Relaxed structures: Hf3ZrIn2C2

In Hf3ZrIn2C2, every In atom was replaced by Ga or Sn. Each began in the structure of Hf3ZrIn2C2, and the atoms and the lattice relaxed within its symmetry.

Hf3ZrIn2C2 (P3m1), relaxed in BLYP (VASP):
{"group": "P3m1", "cell": {"a": 3.385, "c": 15.072}, "sites": [["C", "1c", "2/3", "1/3", 0.4167], ["C", "1c", "2/3", "1/3", 0.9208], ["Hf", "1a", 0, 0, 0.3357], ["Hf", "1a", 0, 0, 0.9998], ["Hf", "1b", "1/3", "2/3", 0.4976], ["In", "1a", 0, 0, 0.666], ["In", "1b", "1/3", "2/3", 0.1681], ["Zr", "1b", "1/3", "2/3", 0.8359]]}

Hf3ZrGa2C2 (P3m1), relaxed in PBEsol (our DFT code):
{"group": "P3m1", "cell": {"a": 3.264, "c": 13.951}, "sites": [["C", "1c", "2/3", "1/3", "5/12"], ["C", "1c", "2/3", "1/3", 0.9204], ["Ga", "1a", 0, 0, 0.666], ["Ga", "1b", "1/3", "2/3", 0.1681], ["Hf", "1a", 0, 0, 0.0077], ["Hf", "1a", 0, 0, 0.328], ["Hf", "1b", "1/3", "2/3", 0.5053], ["Zr", "1b", "1/3", "2/3", 0.8285]]}

Hf3ZrSn2C2 (P3m1), relaxed in BLYP (VASP):
{"group": "P3m1", "cell": {"a": 3.412, "c": 14.628}, "sites": [["C", "1c", "2/3", "1/3", 0.4164], ["C", "1c", "2/3", "1/3", 0.9215], ["Hf", "1a", 0, 0, 0.0025], ["Hf", "1a", 0, 0, 0.3331], ["Hf", "1b", "1/3", "2/3", 0.5], ["Sn", "1a", 0, 0, 0.6656], ["Sn", "1b", "1/3", "2/3", 0.1681], ["Zr", "1b", "1/3", "2/3", 0.8334]]}
